Computed properties of KCeIrO4 (I4mm)

This crystal was derived from KLaIrO4 (I4mm; itself made from Sr2IrO4 by substitution) by replacing La by Ce.

How was it computed?
PBEsol: plane-wave DFT (VASP), gave the structure
SevenNet-l3i5: machine-learned potential, relaxed for itself

Computing times, on virtual CPUs of a shared server
Method | k-points | One run
PBEsol (VASP) | 10×10×10 | 2.4 min on 4 CPUs
r2SCAN (VASP) | 10×10×10 | 9.6 min on 8 CPUs
SevenNet-l3i5 | n/a | under 1 s on 1 CPU
One run is the wall time to compute the 7-atom cell from scratch, at fixed geometry with those k-points, plus any analysis of its bands, orbitals and charges, which differs between methods.

A machine-learned potential finds that this structure, once disturbed, distorts and gains at least 24 meV per atom. The density of states is a broadened average over interpolated bands, and can be 20% or more from the value at the Fermi level itself. The orbitals' densities at the program's own Fermi level add up to more than the PBEsol density of states. Two such values in three are over 10% too low, and some by half. PBEsol often misses the gap of magnetic compounds like this one. PBEsol: The 4f electrons are frozen in the core as in Lu3+, so there are no 4f levels or moments. The spins were started parallel, and another order may lie lower.

Where are the atoms?
The crystal is tetragonal (I4mm). Its primitive cell in JSON:
{"lattice_angstrom": [[1.1208, -2.5397, 2.776], [-1.1208, 2.5397, 2.776], [-4.4151, -4.9827, 0.0]], "species": ["O", "O", "O", "O", "K", "Ce", "Ir"], "fractional": [[0.0196, 0.4804, 0.9609], [0.5196, 0.9804, 0.9609], [0.8165, 0.1835, 0.3669], [0.1563, 0.8437, 0.6873], [0.355, 0.645, 0.29], [0.6432, 0.3568, 0.7137], [0.9898, 0.0102, 0.0203]]}

What does the calculation predict?
Property | PBEsol | SevenNet-l3i5
Formation energy (eV/atom) | −1.931 | −1.844
Spin moment per atom (μB) | 0.03 | n/a
Volume per atom (Å³) | 13.32 | 14.01
Density of states at E_F (states/eV per atom) | 0.56 | n/a

It has no band gap in PBEsol, and the states at the Fermi level are mainly Ce f.

What is known of its stability?
At 0 K, SevenNet-l3i5 finds it unstable, with imaginary vibration at the zone centre (down to 89i cm⁻¹).